Relaxed structures: GaAlAsSb

In GaAlAsSb, every Sb atom was replaced by N or Bi. Each began in the structure of GaAlAsSb, and the atoms and the lattice relaxed within its symmetry.

GaAlAsN (R3m), relaxed in r2SCAN:
{"group": "R3m", "cell": {"a": 3.565, "c": 35.597}, "sites": [["Al", "3a", 0, 0, 0.0142], ["Al", "3a", 0, 0, 0.4843], ["As", "3a", 0, 0, 0.1817], ["As", "3a", 0, 0, 0.9456], ["Ga", "3a", 0, 0, 0.2486], ["Ga", "3a", 0, 0, 0.7495], ["N", "3a", 0, 0, 0.4316], ["N", "3a", 0, 0, 0.6945]]}

GaAlAsN (R3m), relaxed in PBEsol:
{"group": "R3m", "cell": {"a": 3.55, "c": 35.736}, "sites": [["Al", "3a", 0, 0, 0.0146], ["Al", "3a", 0, 0, 0.4838], ["As", "3a", 0, 0, 0.1819], ["As", "3a", 0, 0, 0.946], ["Ga", "3a", 0, 0, 0.2486], ["Ga", "3a", 0, 0, 0.7495], ["N", "3a", 0, 0, 0.4312], ["N", "3a", 0, 0, 0.6945]]}

GaAlAsBi (R3m), relaxed in r2SCAN:
{"group": "R3m", "cell": {"a": 4.252, "c": 41.826}, "sites": [["Al", "3a", 0, 0, 0.5069], ["Al", "3a", 0, 0, 0.993], ["As", "3a", 0, 0, 0.1906], ["As", "3a", 0, 0, 0.9342], ["Bi", "3a", 0, 0, 0.441], ["Bi", "3a", 0, 0, 0.6848], ["Ga", "3a", 0, 0, 0.2499], ["Ga", "3a", 0, 0, 0.7496]]}

GaAlAsBi (R3m), relaxed in PBEsol:
{"group": "R3m", "cell": {"a": 4.24, "c": 41.799}, "sites": [["Al", "3a", 0, 0, 0.0073], ["Al", "3a", 0, 0, 0.4929], ["As", "3a", 0, 0, 0.066], ["As", "3a", 0, 0, 0.8094], ["Bi", "3a", 0, 0, 0.3151], ["Bi", "3a", 0, 0, 0.5588], ["Ga", "3a", 0, 0, 0.2504], ["Ga", "3a", 0, 0, 0.7501]]}

GaAlAsBi (R3m), held on the lattice of GaAlAsSb, relaxed in r2SCAN:
{"group": "R3m", "cell": {"a": 4.186, "c": 41.028}, "sites": [["Al", "3a", 0, 0, 0.007], ["Al", "3a", 0, 0, 0.4929], ["As", "3a", 0, 0, 0.0661], ["As", "3a", 0, 0, 0.8096], ["Bi", "3a", 0, 0, 0.3152], ["Bi", "3a", 0, 0, 0.5588], ["Ga", "3a", 0, 0, 0.2504], ["Ga", "3a", 0, 0, 0.7501]]}

GaAlAsBi (R3m), held on the lattice of GaAlAsSb, relaxed in PBEsol:
{"group": "R3m", "cell": {"a": 4.177, "c": 40.932}, "sites": [["Al", "3a", 0, 0, 0.5073], ["Al", "3a", 0, 0, 0.9927], ["As", "3a", 0, 0, 0.1904], ["As", "3a", 0, 0, 0.9336], ["Bi", "3a", 0, 0, 0.4414], ["Bi", "3a", 0, 0, 0.6849], ["Ga", "3a", 0, 0, 0.25], ["Ga", "3a", 0, 0, 0.7497]]}
